MnAu3 (Cmmm)

MnAu3 was derived from MnCu3 (Cmmm; itself made from Cu by substitution) by replacing Cu by Au.

How was it computed?
Structure relaxed by PBEsol in the program VASP.

Computing times, on virtual CPUs of a shared server
Method | k-points | One run
PBEsol (VASP) | 8×8×13 | 4.1 min on 1 CPU
TPSS (VASP) | 8×8×13 | 4.2 min on 8 CPUs
One run is the wall time to compute the 4-atom cell from scratch, at fixed geometry with those k-points, plus any analysis of its bands, orbitals and charges, which differs between methods.

The density of states is a broadened average over interpolated bands, and can be 20% or more from the value at the Fermi level itself. The formation energy's elemental references include antiferromagnetic fcc Mn. The Fermi velocity is from interpolated bands, which at times puts it 10 to 20% too low. Bulk MnAu3 was computed with parallel spins. At its relaxed geometry under PBEsol, the lower of two antiparallel starts ends about 35 meV per magnetic atom lower, so the moment, gap and stability given are not the ground state's.

Where are the atoms?
The crystal is orthorhombic (Cmmm). Its primitive cell in extended XYZ format, in Å:
4
Lattice="-3.8281 0 2.8282 3.8281 0 2.8282 0 3.042 0" pbc="T T T"
Mn 0 0 0
Au -1.914 1.521 1.414
Au 1.914 1.521 1.414
Au 0 0 2.828

What does the calculation predict?
Formation energy (eV/atom): PBEsol gives 0.054
Spin moment per atom (μB): PBEsol gives 1.07
Volume per atom (Å³): PBEsol gives 16.47
Density of states at E_F (states/eV per atom): PBEsol gives 0.44
Mean Fermi velocity (10⁵ m/s): PBEsol gives 5.8

It has no band gap in PBEsol, and the states at the Fermi level are mainly Mn d and Au d. Local-orbital PBEsol in the program SIESTA has no result, as it relaxes the crystal to another structure. The machine-learned potential PET-OMat-S has no result, as it relaxes the crystal to another structure.

What is known of its stability?
In PBEsol it is unstable against its elements.